Ge2InNbO6 (Amm2)

This crystal was modelled from Pb2InNbO6 (Amm2; itself made from PbZrO3 by substitution) by replacing Pb by Ge.

Structure relaxed by PBE in the program VASP. Relaxed separately: the machine-learned potential SevenNet-0.

Computing times, on virtual CPUs of a shared server
Method | k-points | One run
PBE (VASP) | 3×6×6 | 2.3 min on 1 CPU
TPSS (VASP) | 3×6×6 | 4.4 min on 2 CPUs
SevenNet-0 | n/a | under 1 s on 1 CPU
One run is the wall time to compute the 10-atom cell from scratch, at fixed geometry with those k-points, plus any analysis of its bands, orbitals and charges, which differs between methods.

Property | PBE | SevenNet-0
Band gap (eV) | 2.36 | n/a
Formation energy (eV/atom) | −1.734 | −1.719
Volume per atom (Å³) | 14.77 | 14.86
Harmonic-mean electron mass (m_e) | 0.826 | n/a
Harmonic-mean hole mass (m_e) | 0.99 | n/a

In PBE the gap is indirect; the valence edge is mainly O p and Ge s; the conduction edge is mainly In s and Nb d.

At 0 K, SevenNet-0 finds it unstable against strain.

The crystal is orthorhombic (Amm2). Its primitive cell in POSCAR format:
Ge2InNbO6
1.0
0 0 7.93
0.0887 -4.3154 0
4.3162 0.0146 0
O Nb In Ge
6 1 1 2
Direct
0 0.0794 0.5492
0 0.5492 0.0794
0.7577 0.5964 0.5964
0.5 0.0115 0.6071
0.5 0.6071 0.0115
0.2423 0.5964 0.5964
0 0.4966 0.4966
0.5 0.4789 0.4789
0.7015 0.8993 0.8993
0.2985 0.8993 0.8993

Nb has 4 O at 1.81 to 2.02 Å; In has 6 O at 2.08 to 2.37 Å; Ge has 3 O at 1.92 to 2.09 Å.